Relaxed structures: Nb5CN4

Hydrostatic pressure was applied to Nb5CN4. The atoms and the lattice relaxed at each pressure.

Nb5CN4 (P-6m2), at 3 GPa, relaxed in PBEsol (VASP):
{"group": "P-6m2", "cell": {"a": 2.942, "c": 14.216}, "sites": [["C", "1a", 0, 0, 0], ["N", "2g", 0, 0, 0.2026], ["N", "2g", 0, 0, 0.4005], ["Nb", "1d", "1/3", "2/3", 0.5], ["Nb", "2h", "1/3", "2/3", 0.0994], ["Nb", "2h", "1/3", "2/3", 0.3001]]}

Nb5CN4 (P-6m2), at 6 GPa, relaxed in PBEsol (VASP):
{"group": "P-6m2", "cell": {"a": 2.933, "c": 14.182}, "sites": [["C", "1a", 0, 0, 0], ["N", "2g", 0, 0, 0.2026], ["N", "2g", 0, 0, 0.4005], ["Nb", "1d", "1/3", "2/3", 0.5], ["Nb", "2h", "1/3", "2/3", 0.0994], ["Nb", "2h", "1/3", "2/3", 0.3001]]}

Nb5CN4 (P-6m2), at 12 GPa, relaxed in PBEsol (VASP):
{"group": "P-6m2", "cell": {"a": 2.915, "c": 14.116}, "sites": [["C", "1a", 0, 0, 0], ["N", "2g", 0, 0, 0.2025], ["N", "2g", 0, 0, 0.4005], ["Nb", "1d", "1/3", "2/3", 0.5], ["Nb", "2h", "1/3", "2/3", 0.0995], ["Nb", "2h", "1/3", "2/3", 0.3001]]}
